Relaxed structures: HgSe

In HgSe, one Hg atom in 16 was replaced by P, Ti or Ir. All runs used one cell of 32 atoms, in which the atoms and the lattice relaxed.

P substituting for Hg in HgSe (F-43m), 1 in 16, relaxed in r2SCAN:
{"group": "I-43m", "cell": {"a": 12.381}, "sites": [["Hg", "6b", 0, 0, 0.5], ["Hg", "24g", 0.0034, 0.2498, 0.7502], ["P", "2a", 0, 0, 0], ["Se", "8c", 0.119, 0.119, 0.119], ["Se", "24g", 0.1236, 0.374, 0.374]]}

P substituting for Hg in HgSe (F-43m), 1 in 16, relaxed in PBEsol:
{"group": "I-43m", "cell": {"a": 12.276}, "sites": [["Hg", "6b", 0, 0, 0.5], ["Hg", "24g", 0.0034, 0.2494, 0.7506], ["P", "2a", 0, 0, 0], ["Se", "8c", 0.1193, 0.1193, 0.1193], ["Se", "24g", 0.1234, 0.3739, 0.3739]]}

P substituting for Hg in HgSe (F-43m), 1 in 16, relaxed in r2SCAN+D3(BJ):
{"group": "I-43m", "cell": {"a": 12.31}, "sites": [["Hg", "6b", 0, 0, 0.5], ["Hg", "24g", 0.0029, 0.2498, 0.7502], ["P", "2a", 0, 0, 0], ["Se", "8c", 0.1191, 0.1191, 0.1191], ["Se", "24g", 0.1237, 0.374, 0.374]]}

Ti substituting for Hg in HgSe (F-43m), 1 in 16, spin-polarized, relaxed in r2SCAN:
{"group": "I-43m", "cell": {"a": 12.359}, "sites": [["Hg", "6b", 0, 0, 0.5], ["Hg", "24g", 0.0012, 0.2495, 0.7505], ["Se", "8c", 0.1166, 0.1166, 0.1166], ["Se", "24g", 0.1242, 0.3741, 0.3741], ["Ti", "2a", 0, 0, 0]]}

Ti substituting for Hg in HgSe (F-43m), 1 in 16, spin-polarized, relaxed in PBEsol:
{"group": "I-43m", "cell": {"a": 12.258}, "sites": [["Hg", "6b", 0, 0, 0.5], ["Hg", "24g", 0.0018, 0.2494, 0.7506], ["Se", "8c", 0.1157, 0.1157, 0.1157], ["Se", "24g", 0.124, 0.3741, 0.3741], ["Ti", "2a", 0, 0, 0]]}

Ti substituting for Hg in HgSe (F-43m), 1 in 16, spin-polarized, relaxed in r2SCAN+D3(BJ) (doubtful):
{"group": "I-43m", "cell": {"a": 12.277}, "sites": [["Hg", "6b", 0, 0, 0.5], ["Hg", "24g", 0.0001, 0.2493, 0.2493], ["Se", "8c", 0.1184, 0.1184, 0.1184], ["Se", "24g", 0.1246, 0.3743, 0.3743], ["Ti", "2a", 0, 0, 0]]}

Ir substituting for Hg in HgSe (F-43m), 1 in 16, spin-polarized, relaxed in r2SCAN:
{"group": "I-43m", "cell": {"a": 12.311}, "sites": [["Hg", "6b", 0, 0, 0.5], ["Hg", "24g", 0.0028, 0.2482, 0.2482], ["Ir", "2a", 0, 0, 0], ["Se", "8c", 0.1132, 0.1132, 0.1132], ["Se", "24g", 0.1256, 0.1256, 0.6259]]}

Ir substituting for Hg in HgSe (F-43m), 1 in 16, spin-polarized, relaxed in PBEsol:
{"group": "I-43m", "cell": {"a": 12.208}, "sites": [["Hg", "6b", 0, 0, 0.5], ["Hg", "24g", 0.0032, 0.2481, 0.2481], ["Ir", "2a", 0, 0, 0], ["Se", "8c", 0.1125, 0.1125, 0.1125], ["Se", "24g", 0.1254, 0.1254, 0.6263]]}

Ir substituting for Hg in HgSe (F-43m), 1 in 16, spin-polarized, relaxed in r2SCAN+D3(BJ):
{"group": "I-43m", "cell": {"a": 12.241}, "sites": [["Hg", "6b", 0, 0, 0.5], ["Hg", "24g", 0.0036, 0.2484, 0.2484], ["Ir", "2a", 0, 0, 0], ["Se", "8c", 0.1135, 0.1135, 0.1135], ["Se", "24g", 0.1254, 0.1254, 0.6263]]}
